Relaxed structures: Ge

Films of Ge with (110) faces were cut to different thicknesses. Hydrogen caps every broken bond. The in-plane lattice was held at the bulk's, and all atoms relaxed.

The (110) surface of Ge (Fd-3m), 4.1 Å film, hydrogen-capped, relaxed in PBE (GPAW):
8
Lattice="5.7659 0 0 0 4.0771 0 0 0 17.5833" pbc="T T F"
H 5.189 0 6.531
H 2.018 2.039 6.531
Ge 4.297 0 7.819
Ge 2.911 2.039 7.819
Ge 0.028 0 9.764
Ge 1.414 2.039 9.764
H 4.901 0 11.052
H 2.306 2.039 11.052

The (110) surface of Ge (Fd-3m), 6.1 Å film, hydrogen-capped, relaxed in PBE (GPAW):
10
Lattice="5.7659 0 0 0 4.0771 0 0 0 19.6191" pbc="T T F"
H 5.194 0 6.535
H 2.013 2.039 6.535
Ge 4.301 0 7.824
Ge 2.906 2.039 7.824
Ge 0.007 0 9.81
Ge 1.435 2.039 9.81
Ge 4.301 0 11.795
Ge 2.906 2.039 11.795
H 5.194 0 13.084
H 2.013 2.039 13.084

The (110) surface of Ge (Fd-3m), 8.1 Å film, hydrogen-capped, relaxed in PBE (GPAW):
12
Lattice="5.7659 0 0 0 4.0771 0 0 0 21.6548" pbc="T T F"
H 5.195 0 6.535
H 2.012 2.039 6.535
Ge 4.301 0 7.825
Ge 2.906 2.039 7.825
Ge 0.003 0 9.817
Ge 1.438 2.039 9.817
Ge 4.321 0 11.838
Ge 2.886 2.039 11.838
Ge 0.024 0 13.829
Ge 1.418 2.039 13.829
H 4.895 0 15.12
H 2.312 2.039 15.12

The (110) surface of Ge (Fd-3m), 10.2 Å film, hydrogen-capped, relaxed in PBE (GPAW):
14
Lattice="5.7659 0 0 0 4.0771 0 0 0 23.6906" pbc="T T F"
H 5.197 0 6.535
H 2.01 2.039 6.535
Ge 4.301 0 7.824
Ge 2.907 2.039 7.824
Ge 0.003 0 9.818
Ge 1.438 2.039 9.818
Ge 4.325 0 11.845
Ge 2.883 2.039 11.845
Ge 0.003 0 13.872
Ge 1.438 2.039 13.872
Ge 4.301 0 15.867
Ge 2.907 2.039 15.867
H 5.197 0 17.156
H 2.01 2.039 17.156
